Relaxed structures: SiGe

In SiGe, every Ge atom was replaced by C or Sn. Each began in the structure of SiGe, and the atoms and the lattice relaxed within its symmetry.

SiC (P3m1), unstable to distortion according to a learned potential, relaxed in PBE (Quantum ESPRESSO):
{"group": "P3m1", "cell": {"a": 2.742, "c": 9.961}, "sites": [["C", "1b", "1/3", "2/3", 0.099], ["C", "1b", "1/3", "2/3", 0.9461], ["C", "1c", "2/3", "1/3", 0.8948], ["Si", "1a", 0, 0, 0.1861], ["Si", "1a", 0, 0, 0.426], ["Si", "1c", "2/3", "1/3", 0.6979]]}

SiSn (P3m1), relaxed in PBE (Quantum ESPRESSO):
{"group": "P3m1", "cell": {"a": 4.254, "c": 10.624}, "sites": [["Si", "1a", 0, 0, 0.2751], ["Si", "1a", 0, 0, 0.4978], ["Si", "1c", "2/3", "1/3", 0.5582], ["Sn", "1b", "1/3", "2/3", 0.1913], ["Sn", "1b", "1/3", "2/3", 0.923], ["Sn", "1c", "2/3", "1/3", 0.8046]]}
